Relaxed structures: Ti2VCN2

In Ti2VCN2, one V atom in 4 was replaced by Nb or Bi. All runs used one cell of 24 atoms, in which the atoms and the lattice relaxed.

Nb substituting for V in Ti2VCN2 (P-3m1), 1 in 4, spin-polarized, relaxed in PBE (VASP) (doubtful):
{"group": "P-3m1", "cell": {"a": 6.022, "c": 7.398}, "sites": [["C", "1b", 0, 0, 0.5], ["C", "3f", 0, 0.5, 0.5], ["N", "2d", "1/3", "2/3", 0.8396], ["N", "6i", 0.1689, 0.3378, 0.164], ["Nb", "1a", 0, 0, 0], ["Ti", "2d", "1/3", "2/3", 0.3262], ["Ti", "6i", 0.1683, 0.3365, 0.6659], ["V", "3e", 0, 0.5, 0]]}

Bi substituting for V in Ti2VCN2 (P-3m1), 1 in 4, spin-polarized, relaxed in PBE (VASP) (doubtful):
{"group": "P-3m1", "cell": {"a": 6.136, "c": 7.534}, "sites": [["Bi", "1a", 0, 0, 0], ["C", "1b", 0, 0, 0.5], ["C", "3f", 0, 0.5, 0.5], ["N", "2d", "1/3", "2/3", 0.8392], ["N", "6i", 0.1777, 0.3554, 0.1738], ["Ti", "2d", "1/3", "2/3", 0.3378], ["Ti", "6i", 0.1696, 0.3392, 0.6608], ["V", "3e", 0, 0.5, 0]]}
